Relaxed structures: SrCuO2

In SrCuO2, a fraction x of the Sr atoms was replaced by Ca. Every composition used one cell of 8 atoms with 2 of these sites, and the atoms and the lattice relaxed.

SrCuO2 (P4/mmm), relaxed in N12 (VASP):
{"group": "P4/mmm", "cell": {"a": 3.902, "c": 3.418}, "sites": [["Cu", "1d", 0.5, 0.5, 0.5], ["O", "2e", 0, 0.5, 0.5], ["Sr", "1a", 0, 0, 0]]}

SrCaCu2O4 (I4/mmm), relaxed in r2SCAN (VASP):
{"group": "I4/mmm", "cell": {"a": 5.492, "c": 6.642}, "sites": [["Ca", "2a", 0, 0, 0], ["Cu", "4d", 0, 0.5, 0.25], ["O", "8f", 0.25, 0.25, 0.25], ["Sr", "2b", 0, 0, 0.5]]}

SrCaCu2O4 (I4/mmm), relaxed in PBEsol (VASP):
{"group": "I4/mmm", "cell": {"a": 5.463, "c": 6.608}, "sites": [["Ca", "2a", 0, 0, 0], ["Cu", "4d", 0, 0.5, 0.25], ["O", "8f", 0.25, 0.25, 0.25], ["Sr", "2b", 0, 0, 0.5]]}

SrCaCu2O4 (I4/mmm), relaxed in N12 (VASP):
{"group": "I4/mmm", "cell": {"a": 5.469, "c": 6.578}, "sites": [["Ca", "2a", 0, 0, 0], ["Cu", "4d", 0, 0.5, 0.25], ["O", "8f", 0.25, 0.25, 0.25], ["Sr", "2b", 0, 0, 0.5]]}

SrCaCu2O4 (I4/mmm), relaxed in LDA (SIESTA):
{"group": "I4/mmm", "cell": {"a": 5.408, "c": 6.497}, "sites": [["Ca", "2a", 0, 0, 0], ["Cu", "4d", 0, 0.5, 0.25], ["O", "8f", 0.25, 0.25, 0.25], ["Sr", "2b", 0, 0, 0.5]]}
